Relaxed structures: AgCuHgGeSe4

In AgCuHgGeSe4, every Ge atom was replaced by Si, Sn or Pb. Each began in the structure of AgCuHgGeSe4, and the atoms and the lattice relaxed within its symmetry.

AgCuHgGeSe4 (I-4), relaxed in PBEsol (our DFT code):
{"group": "I-4", "cell": {"a": 5.873, "c": 11.233}, "sites": [["Ag", "2a", 0, 0, 0], ["Cu", "2b", 0, 0, 0.5], ["Ge", "2c", 0, 0.5, 0.25], ["Hg", "2d", 0, 0.5, 0.75], ["Se", "8g", 0.2148, 0.2547, 0.3808]]}

AgCuHgGeSe4 (I-4), relaxed in BEEF-vdW (VASP):
{"group": "I-4", "cell": {"a": 6.067, "c": 11.54}, "sites": [["Ag", "2a", 0, 0, 0], ["Cu", "2b", 0, 0, 0.5], ["Ge", "2c", 0, 0.5, 0.25], ["Hg", "2d", 0, 0.5, 0.75], ["Se", "8g", 0.21, 0.2577, 0.379]]}

AgCuHgSiSe4 (I-4), relaxed in r2SCAN (our DFT code):
{"group": "I-4", "cell": {"a": 5.866, "c": 11.205}, "sites": [["Ag", "2a", 0, 0, 0], ["Cu", "2b", 0, 0, 0.5], ["Hg", "2d", 0, 0.5, 0.75], ["Se", "8g", 0.2034, 0.2641, 0.375], ["Si", "2c", 0, 0.5, 0.25]]}

AgCuHgSiSe4 (I-4), relaxed in BEEF-vdW (VASP):
{"group": "I-4", "cell": {"a": 6.007, "c": 11.37}, "sites": [["Ag", "2a", 0, 0, 0], ["Cu", "2b", 0, 0, 0.5], ["Hg", "2d", 0, 0.5, 0.75], ["Se", "8g", 0.2009, 0.2672, 0.3748], ["Si", "2c", 0, 0.5, 0.25]]}

AgCuHgSnSe4 (I-4), relaxed in PBEsol (our DFT code):
{"group": "I-4", "cell": {"a": 5.958, "c": 11.565}, "sites": [["Ag", "2a", 0, 0, 0], ["Cu", "2b", 0, 0, 0.5], ["Hg", "2d", 0, 0.5, 0.75], ["Se", "8g", 0.2282, 0.241, 0.3862], ["Sn", "2c", 0, 0.5, 0.25]]}

AgCuHgSnSe4 (I-4), relaxed in BEEF-vdW (VASP):
{"group": "I-4", "cell": {"a": 6.153, "c": 11.9}, "sites": [["Ag", "2a", 0, 0, 0], ["Cu", "2b", 0, 0, 0.5], ["Hg", "2d", 0, 0.5, 0.75], ["Se", "8g", 0.2232, 0.2439, 0.3841], ["Sn", "2c", 0, 0.5, 0.25]]}

AgCuHgPbSe4 (I-4), relaxed in PBEsol (our DFT code):
{"group": "I-4", "cell": {"a": 6.021, "c": 11.669}, "sites": [["Ag", "2a", 0, 0, 0], ["Cu", "2b", 0, 0, 0.5], ["Hg", "2d", 0, 0.5, 0.75], ["Pb", "2c", 0, 0.5, 0.25], ["Se", "8g", 0.2299, 0.7606, 0.6088]]}

AgCuHgPbSe4 (I-4), relaxed in BEEF-vdW (VASP):
{"group": "I-4", "cell": {"a": 6.229, "c": 12.0}, "sites": [["Ag", "2a", 0, 0, 0], ["Cu", "2b", 0, 0, 0.5], ["Hg", "2d", 0, 0.5, 0.75], ["Pb", "2c", 0, 0.5, 0.25], ["Se", "8g", 0.2317, 0.7651, 0.6103]]}

AgCuHgSnSe4 (I-4), held on the lattice of AgCuHgGeSe4, relaxed in r2SCAN (our DFT code):
{"group": "I-4", "cell": {"a": 5.92, "c": 11.331}, "sites": [["Ag", "2a", 0, 0, 0], ["Cu", "2b", 0, 0, 0.5], ["Hg", "2d", 0, 0.5, 0.75], ["Se", "8g", 0.226, 0.2416, 0.3851], ["Sn", "2c", 0, 0.5, 0.25]]}

AgCuHgSnSe4 (I-4), held on the lattice of AgCuHgGeSe4, relaxed in PBEsol (our DFT code):
{"group": "I-4", "cell": {"a": 5.873, "c": 11.234}, "sites": [["Ag", "2a", 0, 0, 0], ["Cu", "2b", 0, 0, 0.5], ["Hg", "2d", 0, 0.5, 0.75], ["Se", "8g", 0.2293, 0.2404, 0.387], ["Sn", "2c", 0, 0.5, 0.25]]}

AgCuHgSnSe4 (I-4), held on the lattice of AgCuHgGeSe4, relaxed in BEEF-vdW (VASP):
{"group": "I-4", "cell": {"a": 6.067, "c": 11.542}, "sites": [["Ag", "2a", 0, 0, 0], ["Cu", "2b", 0, 0, 0.5], ["Hg", "2d", 0, 0.5, 0.75], ["Se", "8g", 0.2248, 0.2432, 0.3852], ["Sn", "2c", 0, 0.5, 0.25]]}
